Relaxed structures: ScSbTe3

Sheets with different numbers of (001) layers were taken from layered ScSbTe3, stacked as in the bulk. Indices refer to the conventional cell of the ordered crystal (P2/m). Each sheet stands free in vacuum, and its atoms and in-plane lattice relaxed.

A sheet of ScSbTe3 (P2/m), 1 layer, relaxed in PBE+D3(BJ):
10
Lattice="4.1445 0 0 0 7.2368 0 0 0 20.229" pbc="T T F"
Te 0 4.643 6.492
Te 2.072 1.328 6.62
Sb 2.072 6.041 8.025
Sc 0 2.368 8.333
Te 0 0 10.114
Te 2.072 3.618 10.114
Sc 0 4.869 11.896
Sb 2.072 1.196 12.204
Te 2.072 5.909 13.609
Te 0 2.594 13.737

A sheet of ScSbTe3 (P2/m), 2 layers, relaxed in PBE+D3(BJ):
20
Lattice="4.1434 0 0 0 7.2451 0 0 0 30.296" pbc="T T F"
Te 0 4.646 6.49
Te 2.072 1.329 6.615
Sb 2.072 6.05 8.019
Sc 0 2.37 8.328
Te 0 0.003 10.11
Te 2.072 3.628 10.107
Sc 0 4.874 11.886
Sb 2.072 1.22 12.185
Te 2.072 5.927 13.588
Te 0 2.606 13.725
Te 0 7.134 16.571
Te 2.072 3.813 16.708
Sb 2.072 1.276 18.111
Sc 0 4.866 18.41
Te 0 2.492 20.186
Te 2.072 6.112 20.189
Sc 0 0.125 21.968
Sb 2.072 3.69 22.277
Te 2.072 1.167 23.681
Te 0 5.094 23.806

A sheet of ScSbTe3 (P2/m), 3 layers, relaxed in PBE+D3(BJ):
30
Lattice="4.1433 0 0 0 7.2486 0 0 0 40.363" pbc="T T F"
Te 0 4.646 6.495
Te 2.072 1.327 6.62
Sb 2.072 6.051 8.023
Sc 0 2.369 8.332
Te 0 0.001 10.113
Te 2.072 3.628 10.11
Sc 0 4.875 11.889
Sb 2.072 1.219 12.187
Te 2.072 5.929 13.59
Te 0 2.606 13.727
Te 0 7.137 16.569
Te 2.072 3.817 16.703
Sb 2.072 1.28 18.105
Sc 0 4.869 18.406
Te 0 2.497 20.181
Te 2.072 6.121 20.181
Sc 0 0.124 21.957
Sb 2.072 3.713 22.258
Te 2.072 1.176 23.66
Te 0 5.104 23.794
Te 0 2.387 26.636
Te 2.072 6.312 26.773
Sb 2.072 3.774 28.176
Sc 0 0.118 28.474
Te 0 4.992 30.25
Te 2.072 1.365 30.253
Sc 0 2.624 32.031
Sb 2.072 6.191 32.34
Te 2.072 3.666 33.743
Te 0 0.347 33.868
